Relaxed structures: Sr2MoO4

In Sr2MoO4 at 6 GPa, every Mo atom was replaced by Cr, Hf or W. Each began in the structure of Sr2MoO4, and the atoms and the lattice relaxed at 6 GPa within its symmetry.

Sr2MoO4 (I4/mmm), at 6 GPa, relaxed in r2SCAN+rVV10 (VASP):
{"group": "I4/mmm", "cell": {"a": 3.846, "c": 12.745}, "sites": [["Mo", "2a", 0, 0, 0], ["O", "4c", 0, 0.5, 0], ["O", "4e", 0, 0, 0.1643], ["Sr", "4e", 0, 0, 0.3509]]}

Sr2MoO4 (I4/mmm), at 6 GPa, relaxed in PBE (CP2K):
{"group": "I4/mmm", "cell": {"a": 3.893, "c": 12.882}, "sites": [["Mo", "2a", 0, 0, 0], ["O", "4c", 0, 0.5, 0], ["O", "4e", 0, 0, 0.1641], ["Sr", "4e", 0, 0, 0.3505]]}

Sr2CrO4 (I4/mmm), at 6 GPa, spin-polarized, relaxed in PBEsol (VASP):
{"group": "I4/mmm", "cell": {"a": 3.709, "c": 12.383}, "sites": [["Cr", "2a", 0, 0, 0], ["O", "4c", 0, 0.5, 0], ["O", "4e", 0, 0, 0.1581], ["Sr", "4e", 0, 0, 0.3538]]}

Sr2CrO4 (I4/mmm), at 6 GPa, spin-polarized, relaxed in r2SCAN+rVV10 (VASP):
{"group": "I4/mmm", "cell": {"a": 3.731, "c": 12.448}, "sites": [["Cr", "2a", 0, 0, 0], ["O", "4c", 0, 0.5, 0], ["O", "4e", 0, 0, 0.1581], ["Sr", "4e", 0, 0, 0.3535]]}

Sr2HfO4 (I4/mmm), at 6 GPa, relaxed in PBEsol (VASP):
{"group": "I4/mmm", "cell": {"a": 4.016, "c": 12.49}, "sites": [["Hf", "2a", 0, 0, 0], ["O", "4c", 0, 0.5, 0], ["O", "4e", 0, 0, 0.1656], ["Sr", "4e", 0, 0, 0.3532]]}

Sr2HfO4 (I4/mmm), at 6 GPa, relaxed in r2SCAN+rVV10 (VASP):
{"group": "I4/mmm", "cell": {"a": 4.015, "c": 12.56}, "sites": [["Hf", "2a", 0, 0, 0], ["O", "4c", 0, 0.5, 0], ["O", "4e", 0, 0, 0.165], ["Sr", "4e", 0, 0, 0.3529]]}

Sr2WO4 (I4/mmm), at 6 GPa, relaxed in PBEsol (VASP):
{"group": "I4/mmm", "cell": {"a": 3.861, "c": 12.647}, "sites": [["O", "4c", 0, 0.5, 0], ["O", "4e", 0, 0, 0.1646], ["Sr", "4e", 0, 0, 0.3508], ["W", "2a", 0, 0, 0]]}

Sr2WO4 (I4/mmm), at 6 GPa, relaxed in r2SCAN+rVV10 (VASP):
{"group": "I4/mmm", "cell": {"a": 3.865, "c": 12.733}, "sites": [["O", "4c", 0, 0.5, 0], ["O", "4e", 0, 0, 0.1644], ["Sr", "4e", 0, 0, 0.3507], ["W", "2a", 0, 0, 0]]}

Sr2WO4 (I4/mmm), at 6 GPa, relaxed in PBE (CP2K):
{"group": "I4/mmm", "cell": {"a": 3.883, "c": 12.866}, "sites": [["O", "4c", 0, 0.5, 0], ["O", "4e", 0, 0, 0.1631], ["Sr", "4e", 0, 0, 0.3502], ["W", "2a", 0, 0, 0]]}
